Relaxed structures: CsF

Biaxial strain was applied to CsF in the (001) plane. Positive strain is tensile. The atoms and the rest of the lattice relaxed, so that the only stress is the imposed one.

CsF (Fm-3m), relaxed in r2SCAN (VASP):
{"group": "Fm-3m", "cell": {"a": 6.014}, "sites": [["Cs", "4a", 0, 0, 0], ["F", "4b", 0, 0, 0.5]]}

CsF (Fm-3m), relaxed in LDA (Quantum ESPRESSO):
{"group": "Fm-3m", "cell": {"a": 5.799}, "sites": [["Cs", "4a", 0, 0, 0], ["F", "4b", 0, 0, 0.5]]}

CsF (Fm-3m), -1% biaxial strain in the (001) plane, relaxed in r2SCAN (VASP):
{"group": "I4/mmm", "cell": {"a": 4.21, "c": 6.045}, "sites": [["Cs", "2a", 0, 0, 0], ["F", "2b", 0, 0, 0.5]]}

CsF (Fm-3m), -1% biaxial strain in the (001) plane, relaxed in PBEsol (VASP):
{"group": "I4/mmm", "cell": {"a": 4.17, "c": 5.99}, "sites": [["Cs", "2a", 0, 0, 0], ["F", "2b", 0, 0, 0.5]]}

CsF (Fm-3m), -2% biaxial strain in the (001) plane, relaxed in r2SCAN (VASP):
{"group": "I4/mmm", "cell": {"a": 4.167, "c": 6.077}, "sites": [["Cs", "2a", 0, 0, 0], ["F", "2b", 0, 0, 0.5]]}

CsF (Fm-3m), -2% biaxial strain in the (001) plane, relaxed in PBEsol (VASP):
{"group": "I4/mmm", "cell": {"a": 4.128, "c": 6.026}, "sites": [["Cs", "2a", 0, 0, 0], ["F", "2b", 0, 0, 0.5]]}

CsF (Fm-3m), -3% biaxial strain in the (001) plane, relaxed in r2SCAN (VASP):
{"group": "I4/mmm", "cell": {"a": 4.125, "c": 6.111}, "sites": [["Cs", "2a", 0, 0, 0], ["F", "2b", 0, 0, 0.5]]}

CsF (Fm-3m), -3% biaxial strain in the (001) plane, relaxed in PBEsol (VASP):
{"group": "I4/mmm", "cell": {"a": 4.086, "c": 6.064}, "sites": [["Cs", "2a", 0, 0, 0], ["F", "2b", 0, 0, 0.5]]}

CsF (Fm-3m), -3% biaxial strain in the (001) plane, relaxed in LDA (Quantum ESPRESSO):
{"group": "I4/mmm", "cell": {"a": 3.978, "c": 5.898}, "sites": [["Cs", "2a", 0, 0, 0], ["F", "2b", 0, 0, 0.5]]}

CsF (Fm-3m), -3% biaxial strain in the (001) plane, other dimensions held, relaxed in r2SCAN (VASP):
{"group": "I4/mmm", "cell": {"a": 4.125, "c": 6.014}, "sites": [["Cs", "2a", 0, 0, 0], ["F", "2b", 0, 0, 0.5]]}

CsF (Fm-3m), -3% biaxial strain in the (001) plane, other dimensions held, relaxed in PBEsol (VASP):
{"group": "I4/mmm", "cell": {"a": 4.086, "c": 5.957}, "sites": [["Cs", "2a", 0, 0, 0], ["F", "2b", 0, 0, 0.5]]}
